Computed properties of Sr2Ni2CP2 (C2/m)

Sr2Ni2CP2 was derived from Sr2Fe2CP2 (C2/m) by replacing Fe by Mn, then replacing Mn by Ni.

Method
Structure relaxed by r2SCAN in the program VASP. Relaxed separately: PBEsol (Quantum ESPRESSO) and the machine-learned potential MACE-MPA-0.

Computing times, on virtual CPUs of a shared Intel Xeon server
Method | k-points | One run
r2SCAN (VASP) | 11×11×6 | not given
r2SCAN (GPAW) | 11×11×6 | 15 min on 8 CPUs
PBEsol (Quantum ESPRESSO) | 11×11×6 | not given
MACE-MPA-0 | n/a | under 1 s on 1 CPU
PBEsol+DMFT (w2dynamics) | 10×10×10 | not given
One run is the wall time to compute the 7-atom cell from scratch, at fixed geometry with those k-points, plus any analysis of its bands, orbitals and charges, which differs between methods. DMFT's k-points and times are for primitive cells, which can have fewer atoms, and one run covers its bands and all the iterations of its loop.

The properties listed below are for a state with no moment on Ni. The formation energy's elemental references include diamond-cubic C and orthorhombic P. The density of states is a broadened average over interpolated bands, and can be 20% or more from the value at the Fermi level itself.

Structure
data_Sr2Ni2CP2
_symmetry_space_group_name_H-M 'C2/m'
_symmetry_Int_Tables_number 12
_cell_length_a 11.172
_cell_length_b 3.935
_cell_length_c 7.029
_cell_angle_alpha 90
_cell_angle_beta 125.74
_cell_angle_gamma 90
loop_
_atom_site_label
_atom_site_fract_x
_atom_site_fract_y
_atom_site_fract_z
C1 0 0 0
P1 0.1976 0 0.7637
Ni1 0.1804 0 0.0751
Sr1 0.5577 0 0.3161

Properties
Formation energy (eV/atom): r2SCAN gives −0.602, PBEsol gives −0.532, MACE-MPA-0 gives −0.502
Volume per atom (Å³): r2SCAN gives 17.92, PBEsol gives 17.29, MACE-MPA-0 gives 18.31
Density of states at E_F (states/eV per atom): r2SCAN gives 0.42, PBEsol gives 0.46

It has no band gap in r2SCAN. Dynamical mean-field theory (PBEsol+DMFT in w2dynamics; U = 8.5 eV and J = 0.93 eV on Ni d; a static U of 2 eV on P p) describes the paramagnet at 600 K. Such results depend on U and J, and some true Mott insulators stay metals. The paramagnet is a Fermi liquid. It has a mass enhancement of 1.1 and no large unscreened d moment.

Stability
At 0 K, MACE-MPA-0 finds it unstable against strain.